Hexagonal Dy3Fe6Co5B4 from first principles

The starting structure is that of Tb3Co11B4 (P6/mmm), with Tb replaced by Dy, and the Co on one of its sites replaced by Fe.

VASP relaxed the atoms and the lattice in PBE, with PBE PAW potentials (B, Fe_pv, Co, Dy_3), a 520 eV cutoff, Gaussian smearing of 0.1 eV and 6×6×3 k-points along the computed cell's own vectors. The spins are collinear and spin–orbit coupling is left out, so no moment has an orbital part. An atom's moment is the part within a sphere round it, so the atoms' moments needn't add up to the cell's. In a test, such moments on V to Ni lay typically 0.2 to 0.4 μB from measured ordered moments.

Computing times, on virtual CPUs of a shared Intel Xeon server
Method | k-points | Work | Runs | Total CPU time
PBE (VASP) | 6×6×3 | 1 cell of 18 atoms, relaxed | 5 | 8.1 h
A total includes any relaxation, mostly from another method's geometry, and further runs for band edges, spin states, other properties or references, whose cells and meshes can differ.

The 4f electrons of Dy are frozen in the core, as in Dy³⁺, so no computed moment includes theirs. By Hund's rules the free ion has 10 μB, from spin and orbit together, and a crystal's field can lower that. The PBE formation energy is against the pure elements, each relaxed by the same method, and has no fitted corrections. In a test on known compounds, such values lay typically 0.05 eV per atom from measured enthalpies, and over 0.18 in one case of ten. It doesn't show whether the crystal is stable against other compounds.

Net spin moment of the 18-atom cell, without the 4f electrons of Dy: PBE gives 14.08 μB
Formation energy: PBE gives −0.332 eV/atom
Volume: PBE gives 12.15 Å³ per atom

In PBE the state given has antiparallel spins that don't cancel, and no gap or one of under 0.1 eV. Its spins started with sizes of 3 μB on Fe and 2.5 μB on Co. The crystal was first relaxed from a start with parallel spins, and two other patterns of signs were then tried at that geometry. Both ended with much the same moments as the first. An order that wasn't tried may lie lower. The relaxation kept the symmetry of the atoms and their starting spins. Any distortions of under 0.02 Å were then averaged out.

The crystal is hexagonal (P6/mmm). Its 18-atom cell in JSON:
{"lattice_angstrom": [[5.0409, 0.0, 0.0], [-2.5204, 4.3655, 0.0], [0.0, 0.0, 9.9389]], "species": ["B", "B", "B", "B", "Fe", "Fe", "Fe", "Fe", "Fe", "Fe", "Co", "Co", "Co", "Co", "Co", "Dy", "Dy", "Dy"], "fractional": [[0.6667, 0.3333, 0.6477], [0.3333, 0.6667, 0.6477], [0.3333, 0.6667, 0.3523], [0.6667, 0.3333, 0.3523], [0.5, 0.5, 0.7985], [0.5, 0.0, 0.7985], [0.0, 0.5, 0.7985], [0.5, 0.5, 0.2015], [0.5, 0.0, 0.2015], [0.0, 0.5, 0.2015], [0.6667, 0.3333, 0.0], [0.3333, 0.6667, 0.0], [0.5, 0.5, 0.5], [0.5, 0.0, 0.5], [0.0, 0.5, 0.5], [0.0, 0.0, 0.0], [0.0, 0.0, 0.6521], [0.0, 0.0, 0.3479]]}

Spin moments in μB, without the 4f electrons of Dy, in the same order of atoms:
PBE: −0.06 −0.06 −0.06 −0.06 1.96 1.96 1.96 1.96 1.96 1.96 1.60 1.60 0.14 0.14 0.14 −0.38 −0.19 −0.19